Relaxed structures: CdZn3Te4

In CdZn3Te4, every Te atom was replaced by O or S. Each began in the structure of CdZn3Te4, and the atoms and the lattice relaxed within its symmetry.

CdZn3O4 (P-4m2), relaxed in r2SCAN+D4:
{"group": "P-4m2", "cell": {"a": 3.279, "c": 9.43}, "sites": [["Cd", "1d", 0, 0, 0.5], ["O", "2g", 0, 0.5, 0.116], ["O", "2g", 0, 0.5, 0.652], ["Zn", "1a", 0, 0, 0], ["Zn", "2f", 0.5, 0.5, 0.2321]]}
